Computed properties of ZrTiZnGa (I-4m2)

The starting structure is a calculated one from the Alexandria database (agm005212536).

Method
We optimised the atoms and lattice with plane-wave r2SCAN in VASP, keeping the symmetry. For comparison we relaxed it with PBEsol (GPAW) and the machine-learned potential PET-OMat-S.

Computing times, on virtual CPUs of a shared AMD EPYC server
Method | k-points | One run
r2SCAN (VASP) | 12×12×12 | not given
r2SCAN (GPAW) | 12×12×12 | 2.9 min on 8 CPUs
PBEsol (GPAW) | 12×12×12 | 2.8 min on 2 CPUs
v2-sregTM (VASP) | 12×12×12 | not given
rSCAN (GPAW) | 12×12×12 | 5.1 min on 4 CPUs
PET-OMat-S | n/a | under 1 s on 1 CPU
PBEsol+DMFT (w2dynamics) | 14×14×14 | not given
One run is the wall time to compute the 4-atom cell from scratch, at fixed geometry with those k-points, plus any analysis of its bands, orbitals and charges, which differs between methods. DMFT's k-points and times are for primitive cells, which can have fewer atoms, and one run covers its bands and all the iterations of its loop.

The Fermi velocity is from interpolated bands, which at times puts it 10 to 20% too low. The density of states is a broadened average over interpolated bands, and can be 20% or more from the value at the Fermi level itself.

Structure
The crystal is tetragonal (I-4m2). Its primitive cell in extended XYZ format, in Å:
4
Lattice="-2.0893 -2.0893 3.877 2.0893 2.0893 3.877 -2.0893 2.0893 -3.877" pbc="T T T"
Ti 0 0 3.877
Zn 0 2.089 1.938
Ga -2.089 0 1.938
Zr 0 0 0

Properties
Property | Method and value
Formation energy (eV/atom) | r2SCAN gives −0.412, PBEsol gives −0.404, PET-OMat-S gives −0.369
Volume per atom (Å³) | r2SCAN gives 16.92, PBEsol gives 16.48, PET-OMat-S gives 17.22
Bulk modulus (GPa) | PET-OMat-S gives 105
Density of states at E_F (states/eV per atom) | r2SCAN gives 0.76, PBEsol gives 0.79
Mean Fermi velocity (10⁵ m/s) | r2SCAN gives 3.3, PBEsol gives 3.2

It has no band gap in r2SCAN, and the states at the Fermi level are mainly Ti d and Zr d. Dynamical mean-field theory (PBEsol+DMFT in w2dynamics; U = 3.7 eV and J = 0.57 eV on Ti d) describes the paramagnet at 600 K. Such results depend on U and J. The paramagnet is a Fermi liquid. It has a mass enhancement of 1.2 and no large unscreened d moment.

Stability
At 0 K, PET-OMat-S finds no imaginary vibration in a supercell of 32 atoms.